Relaxed structures: LuAgTe2

Films of LuAgTe2 were cut with (10-10) or (11-20) faces. Each has the bulk's composition, and bare surfaces. The in-plane lattice was held at the bulk's, and all atoms relaxed.

LuAgTe2 (P-3m1), relaxed in r2SCAN+SOC (our DFT code):
{"group": "P-3m1", "cell": {"a": 4.301, "c": 6.984}, "sites": [["Ag", "1a", 0, 0, 0], ["Lu", "1b", 0, 0, 0.5], ["Te", "2d", "1/3", "2/3", 0.2507]]}

LuAgTe2 (P-3m1), relaxed in rev-vdW-DF2 (CP2K):
{"group": "P-3m1", "cell": {"a": 4.314, "c": 6.976}, "sites": [["Ag", "1a", 0, 0, 0], ["Lu", "1b", 0, 0, 0.5], ["Te", "2d", "1/3", "2/3", 0.2506]]}

The (10-10) surface of LuAgTe2 (P-3m1), 11.1 Å film, relaxed in HSE06 (our DFT code):
12
Lattice="4.3082 0 0 0 7.0237 0 0 0 22.8237" pbc="T T F"
Te 0 1.635 6.429
Ag 2.154 0.019 7.749
Lu 2.154 3.178 7.768
Te 0 5.129 8.782
Te 2.154 1.693 10.308
Ag 0 0 11.412
Lu 0 3.512 11.412
Te 2.154 5.331 12.515
Te 0 1.894 14.041
Lu 2.154 3.845 15.056
Ag 2.154 7.005 15.074
Te 0 5.388 16.395

The (10-10) surface of LuAgTe2 (P-3m1), 11.1 Å film, relaxed in PBEsol (our DFT code):
12
Lattice="4.2421 0 0 0 6.809 0 0 0 22.8237" pbc="T T F"
Te 0 1.574 6.497
Ag 2.121 0.039 7.82
Lu 2.121 3.127 7.831
Te 0 5.054 8.84
Te 2.121 1.613 10.311
Ag 0 0 11.412
Lu 0 3.404 11.412
Te 2.121 5.196 12.513
Te 0 1.755 13.983
Lu 2.121 3.682 14.993
Ag 2.121 6.77 15.004
Te 0 5.235 16.326

The (10-10) surface of LuAgTe2 (P-3m1), 11.1 Å film, relaxed in r2SCAN (our DFT code):
12
Lattice="4.3028 0 0 0 6.9863 0 0 0 22.8237" pbc="T T F"
Te 0 1.622 6.431
Ag 2.151 0.027 7.769
Lu 2.151 3.156 7.777
Te 0 5.105 8.783
Te 2.151 1.683 10.311
Ag 0 0 11.412
Lu 0 3.493 11.412
Te 2.151 5.303 12.513
Te 0 1.881 14.04
Lu 2.151 3.831 15.047
Ag 2.151 6.96 15.054
Te 0 5.365 16.393

The (10-10) surface of LuAgTe2 (P-3m1), 11.1 Å film, relaxed in r2SCAN+SOC (our DFT code):
12
Lattice="4.3017 0 0 0 6.9844 0 0 0 22.8237" pbc="T T F"
Te 0 1.625 6.432
Ag 2.151 0.029 7.769
Lu 2.151 3.155 7.781
Te 0 5.104 8.784
Te 2.151 1.683 10.312
Ag 0 0 11.412
Lu 0 3.492 11.412
Te 2.151 5.301 12.511
Te 0 1.881 14.04
Lu 2.151 3.829 15.043
Ag 2.151 6.955 15.055
Te 0 5.359 16.392

The (11-20) surface of LuAgTe2 (P-3m1), 10.6 Å film, relaxed in HSE06 (our DFT code):
20
Lattice="7.0237 0 0 0 7.4621 0 0 0 21.5075" pbc="T T F"
Te 5.133 1.485 6.118
Te 1.891 5.977 6.118
Ag 0 3.731 6.723
Lu 3.512 3.731 6.895
Ag 0 0 7.536
Lu 3.512 0 8.487
Te 1.677 2.369 8.677
Te 5.346 5.093 8.677
Te 5.169 1.241 10.754
Ag 0 3.731 10.754
Lu 3.512 3.731 10.754
Te 1.855 6.221 10.754
Te 1.677 2.369 12.83
Te 5.346 5.093 12.83
Lu 3.512 0 13.02
Ag 0 0 13.971
Lu 3.512 3.731 14.612
Ag 0 3.731 14.784
Te 5.133 1.485 15.39
Te 1.891 5.977 15.39

The (11-20) surface of LuAgTe2 (P-3m1), 10.6 Å film, relaxed in PBEsol (our DFT code):
20
Lattice="6.809 0 0 0 7.3476 0 0 0 21.5075" pbc="T T F"
Te 5.071 1.43 6.252
Te 1.738 5.917 6.252
Ag 0 3.674 6.773
Lu 3.404 3.674 6.93
Ag 0 0 7.98
Lu 3.404 0 8.516
Te 1.601 2.344 8.724
Te 5.208 5.004 8.724
Te 5.083 1.196 10.754
Ag 0 3.674 10.754
Lu 3.404 3.674 10.754
Te 1.726 6.151 10.754
Te 1.601 2.344 12.784
Te 5.208 5.004 12.784
Lu 3.404 0 12.991
Ag 0 0 13.528
Lu 3.404 3.674 14.577
Ag 0 3.674 14.734
Te 5.071 1.43 15.256
Te 1.738 5.917 15.256

The (11-20) surface of LuAgTe2 (P-3m1), 10.6 Å film, relaxed in r2SCAN (our DFT code):
20
Lattice="6.9863 0 0 0 7.4526 0 0 0 21.5075" pbc="T T F"
Te 5.131 1.479 6.151
Te 1.855 5.974 6.151
Ag 0 3.726 6.737
Lu 3.493 3.726 6.894
Ag 0 0 7.665
Lu 3.493 0 8.492
Te 1.675 2.37 8.683
Te 5.311 5.083 8.683
Te 5.156 1.235 10.754
Ag 0 3.726 10.754
Lu 3.493 3.726 10.754
Te 1.83 6.218 10.754
Te 1.675 2.37 12.825
Te 5.311 5.083 12.825
Lu 3.493 0 13.015
Ag 0 0 13.843
Lu 3.493 3.726 14.613
Ag 0 3.726 14.77
Te 5.131 1.479 15.357
Te 1.855 5.974 15.357

The (11-20) surface of LuAgTe2 (P-3m1), 10.6 Å film, relaxed in r2SCAN+SOC (our DFT code):
20
Lattice="6.9844 0 0 0 7.4508 0 0 0 21.5075" pbc="T T F"
Te 5.127 1.48 6.151
Te 1.858 5.971 6.151
Ag 0 3.725 6.738
Lu 3.492 3.725 6.9
Ag 0 0 7.661
Lu 3.492 0 8.494
Te 1.674 2.368 8.684
Te 5.31 5.083 8.684
Te 5.153 1.235 10.754
Ag 0 3.725 10.754
Lu 3.492 3.725 10.754
Te 1.831 6.216 10.754
Te 1.674 2.368 12.823
Te 5.31 5.083 12.823
Lu 3.492 0 13.014
Ag 0 0 13.847
Lu 3.492 3.725 14.608
Ag 0 3.725 14.769
Te 5.127 1.48 15.356
Te 1.858 5.971 15.356
